Relaxed structures: MoNb2AlC3

In MoNb2AlC3, a fraction x of the Nb atoms was replaced by Ta. Every composition used one cell of 14 atoms with 4 of these sites, and the atoms and the lattice relaxed.

MoNb2AlC3 (Cm), relaxed in r2SCAN (VASP):
{"group": "Cm", "cell": {"a": 5.389, "b": 3.111, "c": 9.918, "beta": 100.41}, "sites": [["Al", "2a", 0.1251, 0.5, 0.8753], ["C", "2a", 0.2453, 0, 0.7361], ["C", "2a", 0.2534, 0.5, 0.2604], ["C", "2a", 0.4966, 0.5, 0.9896], ["Mo", "2a", 0.3776, 0.5, 0.6326], ["Nb", "2a", 0.1269, 0, 0.3812], ["Nb", "2a", 0.375, 0, 0.1249]]}

MoNb2AlC3 (Cm), relaxed in PBEsol (VASP):
{"group": "Cm", "cell": {"a": 5.359, "b": 3.094, "c": 9.854, "beta": 100.42}, "sites": [["Al", "2a", 0.125, 0.5, 0.8746], ["C", "2a", 0.2453, 0, 0.7357], ["C", "2a", 0.2535, 0.5, 0.261], ["C", "2a", 0.4969, 0.5, 0.9905], ["Mo", "2a", 0.3775, 0.5, 0.6317], ["Nb", "2a", 0.1268, 0, 0.3813], ["Nb", "2a", 0.375, 0, 0.1253]]}

Mo2TaNb3Al2C6 (Pm), relaxed in PBEsol (VASP):
{"group": "Pm", "cell": {"a": 5.355, "b": 3.091, "c": 9.862, "beta": 100.4}, "sites": [["Al", "1a", 0.6244, 0, 0.8738], ["Al", "1b", 0.1254, 0.5, 0.8745], ["C", "1a", 0.2451, 0, 0.7359], ["C", "1a", 0.7544, 0, 0.26], ["C", "1a", 0.9963, 0, 0.9911], ["C", "1b", 0.2522, 0.5, 0.2606], ["C", "1b", 0.4978, 0.5, 0.9908], ["C", "1b", 0.7457, 0.5, 0.7361], ["Mo", "1a", 0.877, 0, 0.6315], ["Mo", "1b", 0.3777, 0.5, 0.6316], ["Nb", "1a", 0.1273, 0, 0.3818], ["Nb", "1a", 0.3755, 0, 0.1259], ["Nb", "1b", 0.6266, 0.5, 0.3815], ["Ta", "1b", 0.8748, 0.5, 0.1249]]}

MoTaNbAlC3 (Pm), relaxed in PBEsol (VASP):
{"group": "Pm", "cell": {"a": 5.351, "b": 3.09, "c": 9.865, "beta": 100.43}, "sites": [["Al", "1a", 0.6247, 0, 0.8742], ["Al", "1b", 0.1245, 0.5, 0.8738], ["C", "1a", 0.246, 0, 0.7369], ["C", "1a", 0.7532, 0, 0.2604], ["C", "1a", 0.9976, 0, 0.9906], ["C", "1b", 0.2538, 0.5, 0.2601], ["C", "1b", 0.4963, 0.5, 0.9912], ["C", "1b", 0.7446, 0.5, 0.7353], ["Mo", "1a", 0.8783, 0, 0.6312], ["Mo", "1b", 0.3756, 0.5, 0.6312], ["Nb", "1b", 0.6284, 0.5, 0.3819], ["Nb", "1b", 0.8753, 0.5, 0.1255], ["Ta", "1a", 0.1265, 0, 0.382], ["Ta", "1a", 0.3752, 0, 0.1254]]}

Mo2Ta3NbAl2C6 (Pm), relaxed in PBEsol (VASP):
{"group": "Pm", "cell": {"a": 5.348, "b": 3.088, "c": 9.872, "beta": 100.41}, "sites": [["Al", "1a", 0.6241, 0, 0.8733], ["Al", "1b", 0.1248, 0.5, 0.8737], ["C", "1a", 0.2458, 0, 0.7372], ["C", "1a", 0.7541, 0, 0.2594], ["C", "1a", 0.997, 0, 0.9912], ["C", "1b", 0.2524, 0.5, 0.2598], ["C", "1b", 0.4971, 0.5, 0.9915], ["C", "1b", 0.7451, 0.5, 0.7358], ["Mo", "1a", 0.8779, 0, 0.6312], ["Mo", "1b", 0.376, 0.5, 0.6312], ["Nb", "1b", 0.6282, 0.5, 0.3821], ["Ta", "1a", 0.127, 0, 0.3825], ["Ta", "1a", 0.3755, 0, 0.126], ["Ta", "1b", 0.8749, 0.5, 0.1251]]}

MoTa2AlC3 (Cm), relaxed in r2SCAN (VASP):
{"group": "Cm", "cell": {"a": 5.366, "b": 3.098, "c": 9.933, "beta": 100.4}, "sites": [["Al", "2a", 0.1245, 0.5, 0.8738], ["C", "2a", 0.2459, 0, 0.7376], ["C", "2a", 0.253, 0.5, 0.2587], ["C", "2a", 0.4969, 0.5, 0.991], ["Mo", "2a", 0.3772, 0.5, 0.6314], ["Ta", "2a", 0.1276, 0, 0.3823], ["Ta", "2a", 0.375, 0, 0.1252]]}

MoTa2AlC3 (Cm), relaxed in PBEsol (VASP):
{"group": "Cm", "cell": {"a": 5.344, "b": 3.085, "c": 9.877, "beta": 100.39}, "sites": [["Al", "2a", 0.1246, 0.5, 0.8734], ["C", "2a", 0.2454, 0, 0.7366], ["C", "2a", 0.2533, 0.5, 0.2596], ["C", "2a", 0.4972, 0.5, 0.9913], ["Mo", "2a", 0.3767, 0.5, 0.6309], ["Ta", "2a", 0.1277, 0, 0.3826], ["Ta", "2a", 0.3752, 0, 0.1256]]}
